Relaxed structures: FeF2

A uniaxial stress strained FeF2 along [100]. Positive strain is tensile. The atoms and the rest of the lattice relaxed, so that the only stress is the imposed one.

FeF2 (P42/mnm), -1% uniaxial strain along [100], spin-polarized, relaxed in PBE (VASP):
{"group": "Pnnm", "cell": {"a": 4.678, "b": 4.754, "c": 3.356}, "sites": [["F", "4g", 0.2018, 0.2003, 0.5], ["Fe", "2a", 0, 0, 0]]}

FeF2 (P42/mnm), +1% uniaxial strain along [100], spin-polarized, relaxed in PBE (VASP):
{"group": "Pnnm", "cell": {"a": 4.698, "b": 4.772, "c": 3.341}, "sites": [["F", "4g", 0.2022, 0.2009, 0.5], ["Fe", "2a", 0, 0, 0]]}

FeF2 (P42/mnm), +2% uniaxial strain along [100], spin-polarized, relaxed in PBE (VASP):
{"group": "Pnnm", "cell": {"a": 4.67, "b": 4.82, "c": 3.333}, "sites": [["F", "4g", 0.2031, 0.2006, 0.5], ["Fe", "2a", 0, 0, 0]]}

FeF2 (P42/mnm), +2% uniaxial strain along [100], other dimensions held, spin-polarized, relaxed in PBE (VASP):
{"group": "Pnnm", "cell": {"a": 4.725, "b": 4.82, "c": 3.349}, "sites": [["F", "4g", 0.2025, 0.2022, 0.5], ["Fe", "2a", 0, 0, 0]]}
